Relaxed structures: FeCoAl2

In FeCoAl2, one Al atom in 16 was replaced by Zn, Ge or Sn. All runs used one cell of 32 atoms, in which the atoms and the lattice relaxed.

Zn substituting for Al in FeCoAl2 (P4/mmm), 1 in 16, spin-polarized, relaxed in PBEsol:
{"group": "I4mm", "cell": {"a": 8.003, "c": 11.367}, "sites": [["Al", "2a", 0, 0, 0.1213], ["Al", "2a", 0, 0, 0.6264], ["Al", "2a", 0, 0, 0.8724], ["Al", "4b", 0, 0.5, 0.1254], ["Al", "4b", 0, 0.5, 0.3741], ["Al", "8c", 0.2492, 0.2492, 0.875], ["Al", "8c", 0.2492, 0.2492, 0.6251], ["Co", "8d", 0, 0.2502, 0.9998], ["Co", "8d", 0, 0.2518, 0.5004], ["Fe", "8d", 0, 0.2452, 0.2501], ["Fe", "8d", 0, 0.2522, 0.7499], ["Zn", "2a", 0, 0, 0.3797]]}

Ge substituting for Al in FeCoAl2 (P4/mmm), 1 in 16, spin-polarized, relaxed in PBEsol:
{"group": "I4mm", "cell": {"a": 8.005, "c": 11.334}, "sites": [["Al", "2a", 0, 0, 0.1222], ["Al", "2a", 0, 0, 0.6288], ["Al", "2a", 0, 0, 0.8732], ["Al", "4b", 0, 0.5, 0.1262], ["Al", "4b", 0, 0.5, 0.3738], ["Al", "8c", 0.247, 0.247, 0.8741], ["Al", "8c", 0.25, 0.25, 0.1262], ["Co", "8d", 0, 0.2475, 0.4988], ["Co", "8d", 0, 0.2507, 0.0002], ["Fe", "8d", 0, 0.2461, 0.2517], ["Fe", "8d", 0, 0.2511, 0.7496], ["Ge", "2a", 0, 0, 0.3736]]}

Sn substituting for Al in FeCoAl2 (P4/mmm), 1 in 16, spin-polarized, relaxed in PBEsol:
{"group": "I4mm", "cell": {"a": 8.056, "c": 11.405}, "sites": [["Al", "2a", 0, 0, 0.1225], ["Al", "2a", 0, 0, 0.6294], ["Al", "2a", 0, 0, 0.8741], ["Al", "4b", 0, 0.5, 0.1259], ["Al", "4b", 0, 0.5, 0.3739], ["Al", "8c", 0.2462, 0.2462, 0.8738], ["Al", "8c", 0.2497, 0.2497, 0.1261], ["Co", "8d", 0, 0.2504, 0.0002], ["Co", "8d", 0, 0.2547, 0.5021], ["Fe", "8d", 0, 0.2502, 0.7496], ["Fe", "8d", 0, 0.2542, 0.2482], ["Sn", "2a", 0, 0, 0.3747]]}
